Crystal record: RuRhCo (Imm2)

RuRhCo was built from RuIrCo (Imm2; itself made from Co by substitution) by replacing Ir by Rh.

Method
We optimised the atoms and lattice with plane-wave PBE in VASP, keeping the symmetry. We then ran r2SCAN (VASP) on the result. For comparison we relaxed it with the machine-learned potential PET-OMat-S.

Computing times, on virtual CPUs of a shared server
Method | k-points | One run
PBE (VASP) | 14×14×14 | 4 min on 2 CPUs
r2SCAN (VASP) | 14×14×14 | 7 min on 6 CPUs
PET-OMat-S | n/a | under 1 s on 1 CPU
One run is the wall time to compute the 3-atom cell from scratch, at fixed geometry with those k-points, plus any analysis of its bands, orbitals and charges, which differs between methods.

The density of states is a broadened average over interpolated bands, and can be 20% or more from the value at the Fermi level itself. The Fermi velocity is from interpolated bands, which at times puts it 10 to 20% too low. Bulk RuRhCo was computed with parallel spins. At its relaxed geometry under PBE, the lower of two antiparallel starts ends within 15 meV per magnetic atom, so the true order is left open.

Structure
The crystal is orthorhombic (Imm2). Its primitive cell in JSON:
{"lattice_angstrom": [[0.0, 2.6595, 0.0], [0.0, 0.0, 3.678], [3.9451, -1.3298, -1.839]], "species": ["Co", "Ru", "Rh"], "fractional": [[0.3372, 0.3372, 0.6744], [0.9949, 0.9949, 0.9898], [0.6679, 0.6679, 0.3359]]}

Stability
At 0 K, PET-OMat-S finds no imaginary vibration in a supercell of 48 atoms. In PBE it is unstable against its elements.

Properties
Property | PBE | PET-OMat-S | r2SCAN
Formation energy (eV/atom) | 0.086 | 0.099 | n/a
Spin moment per atom (μB) | 0.27 | n/a | 0.59
Volume per atom (Å³) | 12.86 | 12.83 | n/a
Bulk modulus (GPa) | n/a | 208 | n/a
Density of states at E_F (states/eV per atom) | 1.24 | n/a | 1.19
Mean Fermi velocity (10⁵ m/s) | 3.4 | n/a | 3.3

It has no band gap in PBE, and the states at the Fermi level are mainly Co d, Ru d and Rh d.